Relaxed structures: Al2BP3

Shear strain was applied to Al2BP3 between [110] and [001]. The strain is the decrease of the right angle between them, in hundredths of a radian. Indices refer to the conventional cell of the ordered crystal (I-4m2). On the cubic axes of the simpler crystal in which B and Al aren't told apart, [001] is of the type <100> and [110] is of the type <100>. Only the atoms relaxed in the strained cells.

Al2BP3 (I-4m2), +2.25% shear strain between [110] and [001], relaxed in r2SCAN (VASP):
{"group": "C2", "cell": {"a": 5.104, "b": 5.103, "c": 8.348, "beta": 106.51}, "sites": [["Al", "4c", 0.157, 0.9973, 0.3191], ["B", "2a", 0, 0.501, 0], ["P", "2b", 0, 0.2538, 0.5], ["P", "4c", 0.1842, 0.7503, 0.8651]]}

Al2BP3 (I-4m2), +2.25% shear strain between [110] and [001], relaxed in PBEsol (Quantum ESPRESSO):
{"group": "C2", "cell": {"a": 5.081, "b": 5.081, "c": 8.349, "beta": 106.42}, "sites": [["Al", "4c", 0.1557, 0.9971, 0.3183], ["B", "2a", 0, 0.5006, 0], ["P", "2b", 0, 0.2549, 0.5], ["P", "4c", 0.1858, 0.7501, 0.8671]]}

Al2BP3 (I-4m2), +4.5% shear strain between [110] and [001], relaxed in r2SCAN (VASP):
{"group": "C2", "cell": {"a": 5.105, "b": 5.103, "c": 8.294, "beta": 105.33}, "sites": [["Al", "4c", 0.1545, 0.9946, 0.3192], ["B", "2a", 0, 0.502, 0], ["P", "2b", 0, 0.2576, 0.5], ["P", "4c", 0.1858, 0.7507, 0.865]]}

Al2BP3 (I-4m2), +4.5% shear strain between [110] and [001], relaxed in PBEsol (Quantum ESPRESSO):
{"group": "C2", "cell": {"a": 5.082, "b": 5.081, "c": 8.296, "beta": 105.24}, "sites": [["Al", "4c", 0.1523, 0.9943, 0.3185], ["B", "2a", 0, 0.5012, 0], ["P", "2b", 0, 0.2597, 0.5], ["P", "4c", 0.188, 0.7503, 0.867]]}

Al2BP3 (I-4m2), +6.75% shear strain between [110] and [001], relaxed in r2SCAN (VASP):
{"group": "C2", "cell": {"a": 5.106, "b": 5.103, "c": 8.241, "beta": 104.14}, "sites": [["Al", "4c", 0.1521, 0.9918, 0.3194], ["B", "2a", 0, 0.503, 0], ["P", "2b", 0, 0.2614, 0.5], ["P", "4c", 0.1874, 0.751, 0.8648]]}

Al2BP3 (I-4m2), +6.75% shear strain between [110] and [001], relaxed in PBEsol (Quantum ESPRESSO):
{"group": "C2", "cell": {"a": 5.084, "b": 5.081, "c": 8.243, "beta": 104.05}, "sites": [["Al", "4c", 0.1489, 0.9914, 0.3187], ["B", "2a", 0, 0.5018, 0], ["P", "2b", 0, 0.2645, 0.5], ["P", "4c", 0.1902, 0.7504, 0.8668]]}
